Relaxed structures: NaIn2GaF6

One point defect at a time was put into NaIn2GaF6: Ga-on-Na antisite; In-on-Ga antisite; Li interstitial. The perfect cell has 40 atoms. Its lattice was held, and the atoms relaxed.

NaIn2GaF6 (Fm-3m), relaxed in r2SCAN:
{"group": "Fm-3m", "cell": {"a": 8.396}, "sites": [["F", "24e", 0, 0, 0.2731], ["Ga", "4b", 0, 0, 0.5], ["In", "8c", 0.25, 0.25, 0.25], ["Na", "4a", 0, 0, 0]]}

NaIn2GaF6 (Fm-3m), relaxed in PBEsol:
{"group": "Fm-3m", "cell": {"a": 8.39}, "sites": [["F", "24e", 0, 0, 0.2723], ["Ga", "4b", 0, 0, 0.5], ["In", "8c", 0.25, 0.25, 0.25], ["Na", "4a", 0, 0, 0]]}

NaIn2GaF6 (Fm-3m), relaxed in r2SCAN+SOC:
{"group": "Fm-3m", "cell": {"a": 8.395}, "sites": [["F", "24e", 0, 0, 0.2731], ["Ga", "4b", 0, 0, 0.5], ["In", "8c", 0.25, 0.25, 0.25], ["Na", "4a", 0, 0, 0]]}

A neutral Ga-on-Na antisite in NaIn2GaF6 (Fm-3m), 40-atom cell, relaxed in r2SCAN:
{"group": "Pm-3m", "cell": {"a": 8.396}, "sites": [["F", "6e", 0, 0, 0.2795], ["F", "6f", 0.2733, 0.5, 0.5], ["F", "12h", 0, 0.2283, 0.5], ["Ga", "1a", 0, 0, 0], ["Ga", "1b", 0.5, 0.5, 0.5], ["Ga", "3d", 0, 0, 0.5], ["In", "8g", 0.2517, 0.2517, 0.2517], ["Na", "3c", 0, 0.5, 0.5]]}

A neutral Ga-on-Na antisite in NaIn2GaF6 (Fm-3m), 40-atom cell, relaxed in PBEsol:
{"group": "Pm-3m", "cell": {"a": 8.39}, "sites": [["F", "6e", 0, 0, 0.2777], ["F", "6f", 0.2725, 0.5, 0.5], ["F", "12h", 0, 0.2289, 0.5], ["Ga", "1a", 0, 0, 0], ["Ga", "1b", 0.5, 0.5, 0.5], ["Ga", "3d", 0, 0, 0.5], ["In", "8g", 0.2518, 0.2518, 0.2518], ["Na", "3c", 0, 0.5, 0.5]]}

A neutral Ga-on-Na antisite in NaIn2GaF6 (Fm-3m), 40-atom cell, relaxed in r2SCAN+SOC:
{"group": "Pm-3m", "cell": {"a": 8.395}, "sites": [["F", "6e", 0, 0, 0.2795], ["F", "6f", 0.2733, 0.5, 0.5], ["F", "12h", 0, 0.2283, 0.5], ["Ga", "1a", 0, 0, 0], ["Ga", "1b", 0.5, 0.5, 0.5], ["Ga", "3d", 0, 0, 0.5], ["In", "8g", 0.2517, 0.2517, 0.2517], ["Na", "3c", 0, 0.5, 0.5]]}

A neutral In-on-Ga antisite in NaIn2GaF6 (Fm-3m), 40-atom cell, relaxed in r2SCAN:
{"group": "Pm-3m", "cell": {"a": 8.396}, "sites": [["F", "6e", 0, 0, 0.2719], ["F", "6f", 0.2545, 0.5, 0.5], ["F", "12h", 0, 0.2259, 0.5], ["Ga", "3d", 0, 0, 0.5], ["In", "1b", 0.5, 0.5, 0.5], ["In", "8g", 0.2474, 0.2474, 0.2474], ["Na", "1a", 0, 0, 0], ["Na", "3c", 0, 0.5, 0.5]]}

A neutral In-on-Ga antisite in NaIn2GaF6 (Fm-3m), 40-atom cell, relaxed in PBEsol:
{"group": "Pm-3m", "cell": {"a": 8.39}, "sites": [["F", "6e", 0, 0, 0.2711], ["F", "6f", 0.2543, 0.5, 0.5], ["F", "12h", 0, 0.2267, 0.5], ["Ga", "3d", 0, 0, 0.5], ["In", "1b", 0.5, 0.5, 0.5], ["In", "8g", 0.2475, 0.2475, 0.2475], ["Na", "1a", 0, 0, 0], ["Na", "3c", 0, 0.5, 0.5]]}

A neutral In-on-Ga antisite in NaIn2GaF6 (Fm-3m), 40-atom cell, relaxed in r2SCAN+SOC:
{"group": "Pm-3m", "cell": {"a": 8.395}, "sites": [["F", "6e", 0, 0, 0.2719], ["F", "6f", 0.2545, 0.5, 0.5], ["F", "12h", 0, 0.2259, 0.5], ["Ga", "3d", 0, 0, 0.5], ["In", "1b", 0.5, 0.5, 0.5], ["In", "8g", 0.2474, 0.2474, 0.2474], ["Na", "1a", 0, 0, 0], ["Na", "3c", 0, 0.5, 0.5]]}

A neutral Li interstitial in NaIn2GaF6 (Fm-3m), 40-atom cell, relaxed in r2SCAN:
{"group": "Cmmm", "cell": {"a": 11.873, "b": 11.873, "c": 8.396}, "sites": [["F", "8n", 0, 0.2462, 0.2735], ["F", "8o", 0.2486, 0.5, 0.225], ["F", "8p", 0.1344, 0.1114, 0], ["F", "8p", 0.1351, 0.3854, 0], ["F", "8q", 0.1077, 0.124, 0.5], ["F", "8q", 0.1158, 0.3556, 0.5], ["Ga", "4g", 0.2445, 0.5, 0], ["Ga", "4j", 0, 0.2454, 0.5], ["In", "4k", 0, 0, 0.192], ["In", "4l", 0, 0.5, 0.2533], ["In", "8m", 0.25, 0.25, 0.2527], ["Li", "2d", 0, 0, 0.5], ["Na", "4h", 0.2443, 0.5, 0.5], ["Na", "4i", 0, 0.2561, 0]]}

A neutral Li interstitial in NaIn2GaF6 (Fm-3m), 40-atom cell, relaxed in PBEsol:
{"group": "Cmmm", "cell": {"a": 11.865, "b": 11.865, "c": 8.39}, "sites": [["F", "8n", 0, 0.2459, 0.2727], ["F", "8o", 0.2485, 0.5, 0.226], ["F", "8p", 0.1345, 0.1123, 0], ["F", "8p", 0.1346, 0.3848, 0], ["F", "8q", 0.1079, 0.1232, 0.5], ["F", "8q", 0.1164, 0.356, 0.5], ["Ga", "4g", 0.2444, 0.5, 0], ["Ga", "4j", 0, 0.2455, 0.5], ["In", "4k", 0, 0, 0.1919], ["In", "4l", 0, 0.5, 0.2531], ["In", "8m", 0.25, 0.25, 0.252], ["Li", "2d", 0, 0, 0.5], ["Na", "4h", 0.244, 0.5, 0.5], ["Na", "4i", 0, 0.2557, 0]]}

A neutral Li interstitial in NaIn2GaF6 (Fm-3m), 40-atom cell, relaxed in r2SCAN+SOC:
{"group": "Cmmm", "cell": {"a": 11.873, "b": 11.873, "c": 8.395}, "sites": [["F", "8n", 0, 0.2465, 0.2727], ["F", "8o", 0.241, 0.5, 0.2253], ["F", "8p", 0.1231, 0.3888, 0], ["F", "8p", 0.1546, 0.1203, 0], ["F", "8q", 0.1094, 0.1262, 0.5], ["F", "8q", 0.1158, 0.3553, 0.5], ["Ga", "4g", 0.2365, 0.5, 0], ["Ga", "4j", 0, 0.2451, 0.5], ["In", "4k", 0, 0, 0.1792], ["In", "4l", 0, 0.5, 0.2491], ["In", "8m", 0.25, 0.25, 0.2535], ["Li", "2d", 0, 0, 0.5], ["Na", "4h", 0.2444, 0.5, 0.5], ["Na", "4i", 0, 0.2497, 0]]}
